Computed properties of In5N2PSb2 (Cm)

In5N2PSb2 was modelled from B5N2PAs2 (Cm; itself made from BAs by substitution) by replacing B by In, then replacing As by Sb.

Method
We optimised the atoms and lattice with plane-wave r2SCAN, keeping the symmetry. For comparison we relaxed it with the hybrid HSE06, PBEsol and the machine-learned potential SevenNet-l3i5.

Computing times, on virtual CPUs of a shared AMD EPYC server
Method | k-points | One run
r2SCAN | 8×8×8 | 3.4 min on 2 CPUs
PBEsol | 8×8×8 | 4.4 min on 1 CPU
HSE03 | 8×8×8 | 97 s on 16 CPUs
HSE06 | 8×8×8 | 1.7 min on 16 CPUs
SevenNet-l3i5 | n/a | under 1 s on 1 CPU
One run is the wall time to compute the 10-atom cell from scratch, at fixed geometry with those k-points, plus any analysis of its bands, orbitals and charges, which differs between methods.

The formation energy's elemental references include orthorhombic P. HSE06 tends to make a metal's bands too wide and its moments too large, so a GGA is often nearer to measurement. The density of states is a broadened average over interpolated bands, and can be 20% or more from the value at the Fermi level itself.

Properties
Formation energy (eV/atom): r2SCAN gives 0.019, HSE06 gives 0.116, PBEsol gives 0.127, SevenNet-l3i5 gives 0.110
Volume per atom (Å³): r2SCAN gives 23.90, HSE06 gives 23.73, PBEsol gives 23.50, SevenNet-l3i5 gives 24.53
Bulk modulus (GPa): SevenNet-l3i5 gives 59
Density of states within 0.4 eV of E_F (states/eV per atom): r2SCAN gives 0.11, HSE06 gives 0.06, PBEsol gives 0.18

It has no band gap in r2SCAN. It has none in HSE03 or HSE06 either.

Stability
At 0 K, SevenNet-l3i5 finds no imaginary vibration in a supercell of 80 atoms.

Structure
The crystal is monoclinic, Cm (No. 8), with a = 13.522 Å, b = 4.064 Å, c = 10.045 Å, β = 120.0°. Its sites are In 2a (0.8447, 0, 0.4861), 2a (0.3411, 0, 0.7745), 2a (0.0035, 0, 0.2456), 2a (0.5923, 0, 0.7020), 2a (0.2148, 0, 0.0309); N 2a (0.1840, 0, 0.7959), 2a (0.4061, 0, 0.6046); P 2a (0.8042, 0, 0.2038); Sb 2a (0.9847, 0, 0.9607), 2a (0.6245, 0, 0.4459).